AgCu8 (R-3)

The starting structure is a calculated one from the Open Quantum Materials Database.

The geometry is from r2SCAN (our DFT code, 500 eV cutoff) under symmetry constraints. Values from PBEsol (our DFT code) and the machine-learned potential PET-MAD-S 1.6 follow a separate relaxation.

Computing times, on virtual CPUs of a shared AMD EPYC server
Method | k-points | One run
r2SCAN (our DFT code) | 8×8×8 | 75 s on 2 CPUs
r2SCAN (VASP) | 8×8×8 | not given
PBEsol (our DFT code) | 8×8×8 | 65 s on 1 CPU
r2SCAN (our DFT code, second run) | 8×8×8 | 84 s on 1 CPU
HSE06 (our DFT code) | 8×8×8 | 2 min on 12 CPUs
PET-MAD-S 1.6 | n/a | under 1 s on 1 CPU
One run is the wall time to compute the 9-atom cell from scratch, at fixed geometry with those k-points, plus any analysis of its bands, orbitals and charges, which differs between methods.

The density of states is a broadened average over interpolated bands, and can be 20% or more from the value at the Fermi level itself.

The crystal is trigonal (R-3). Its primitive cell in POSCAR format:
AgCu8
1.0
-4.479 0 0
2.2395 -3.8789 0
2.2395 1.293 6.2833
Cu Ag
8 1
Direct
0.3333 0.6667 0
0.6667 0.3333 0
0.8836 0.1121 0.3391
0.1164 0.8879 0.6609
0.5675 0.4554 0.3391
0.4325 0.5446 0.6609
0.227 0.7716 0.3391
0.773 0.2284 0.6609
0 0 0

At 0 K, PBEsol finds no imaginary vibration at the zone centre. In r2SCAN it is unstable against its elements.

Property | Method and value
Formation energy (eV/atom) | r2SCAN gives 0.056, PBEsol gives 0.048, PET-MAD-S 1.6 gives 0.051
Volume per atom (Å³) | r2SCAN gives 12.13, PBEsol gives 11.96, PET-MAD-S 1.6 gives 12.17
Bulk modulus (GPa) | PBEsol gives 160, PET-MAD-S 1.6 gives 128
Density of states at E_F (states/eV per atom) | r2SCAN gives 0.29, PBEsol gives 0.30
Shear modulus (GPa) | PBEsol gives 47, PET-MAD-S 1.6 gives 47
Debye temperature from elasticity (K) | PBEsol gives 326, PET-MAD-S 1.6 gives 325
Highest phonon at Γ (cm⁻¹) | PBEsol gives 236, PET-MAD-S 1.6 gives 225

It has no band gap in r2SCAN. It has none in HSE06 either.